SrBa3S4 (Cmmm)

SrBa3S4 was derived from SrCa3S4 (Cmmm) by replacing Ca by Ba.

How was it computed?
The geometry is from r2SCAN (VASP, 520 eV cutoff) under symmetry constraints. Single-point runs followed with the hybrid HSE06 (Quantum ESPRESSO). Values from PBEsol (Quantum ESPRESSO) follow a separate relaxation.

Computing times, on virtual CPUs of a shared Intel Xeon server
Method | k-points | One run
r2SCAN (VASP) | 4×4×7 | not given
PBEsol (Quantum ESPRESSO) | 4×4×7 | 2.9 min on 6 CPUs
mBJ (VASP) | 4×4×7 | not given
HSE06 (Quantum ESPRESSO) | 2×2×4 | 4.7 min on 16 CPUs
M06 (VASP) | 2×2×4 | not given
One run is the wall time to compute the 8-atom cell from scratch, at fixed geometry with those k-points, plus any analysis of its bands, orbitals and charges, which differs between methods.

The formation energy's elemental references include the S8 molecule.

What does the calculation predict?
Property | r2SCAN | HSE06 | PBEsol
Band gap (eV) | 2.60 | 3.04 | 2.00
Formation energy (eV/atom) | −2.427 | n/a | −2.141
Volume per atom (Å³) | 31.76 | n/a | 30.62
Mean static permittivity | n/a | n/a | 14.2
Bulk modulus (GPa) | n/a | n/a | 48
Harmonic-mean hole mass (m_e) | 0.61 | n/a | 0.52

In r2SCAN the gap is nearly direct; the valence edge is mainly S p; the conduction edge is mainly Ba d and Sr d. M06 typically makes a semiconductor's gap 0.5 eV too wide. The hybrid M06 in the program VASP disagrees on the band gap, giving 3.90 eV.

What is known of its stability?
At 0 K, r2SCAN finds no imaginary vibration at the zone centre.

Where are the atoms?
data_SrBa3S4
_symmetry_space_group_name_H-M 'Cmmm'
_symmetry_Int_Tables_number 65
_cell_length_a 8.961
_cell_length_b 12.665
_cell_length_c 4.477
_cell_angle_alpha 90
_cell_angle_beta 90
_cell_angle_gamma 90
loop_
_atom_site_label
_atom_site_fract_x
_atom_site_fract_y
_atom_site_fract_z
S1 0.2412 0 0.5
S2 0 0.2453 0
Ba1 0 0.5 0
Ba2 0.25 0.25 0.5
Sr1 0 0 0

Ba has 6 S at 3.17 to 3.23 Å; Sr has 6 S at 3.11 Å.